Crystal record: Fe2PtPdNi8 (P2/m)

The starting structure is that of Ni3Fe (Pm-3m), with 1/9 of the Ni replaced by Pd and 1/3 of the Fe replaced by Pt in one ordered arrangement.

VASP relaxed the cell in PBE, with PBE PAW potentials (Fe, Ni, Pd, Pt), a 450 eV cutoff, Gaussian smearing of 0.1 eV. A copy was also relaxed with the machine-learned potential PET-OMat-S.

Computing times, on virtual CPUs of a shared server
Method | k-points | One run
PBE (VASP) | 7×9×4 | 3.2 min on 12 CPUs
PET-OMat-S | n/a | under 1 s on 1 CPU
One run is the wall time to compute the 12-atom cell from scratch, at fixed geometry with those k-points, plus any analysis of its bands, orbitals and charges, which differs between methods.

The density of states is a broadened average over interpolated bands, and can be 20% or more from the value at the Fermi level itself. The spins were started parallel, and another order may lie lower. The k-mesh alone can make changes of about 3% in the density of states, so its trend here is hardly resolved.

Formation energy (eV/atom): PBE gives −0.062, PET-OMat-S gives −0.065
Spin moment per atom (μB): PBE gives 0.95
Volume per atom (Å³): PBE gives 11.90, PET-OMat-S gives 11.81
Bulk modulus (GPa): PET-OMat-S gives 171
Density of states within 0.4 eV of E_F (states/eV per atom): PBE gives 1.10

It has no band gap in PBE, and the states at the Fermi level are mainly Ni d.

At 0 K, PET-OMat-S finds no imaginary vibration in a supercell of 48 atoms.

{"space_group": "P2/m (No. 10)", "abc_angstrom": [5.149, 3.604, 8.104], "angles": [90, 108.3, 90], "sites": [["Fe", "2m", 0.154, 0, 0.8272], ["Ni", "2n", 0.3238, 0.5, 0.6662], ["Ni", "1c", 0, 0, 0.5], ["Ni", "2n", 0.1581, 0.5, 0.3274], ["Ni", "2m", 0.3233, 0, 0.1655], ["Ni", "1b", 0, 0.5, 0], ["Pd", "1e", 0.5, 0.5, 0], ["Pt", "1g", 0.5, 0, 0.5]]}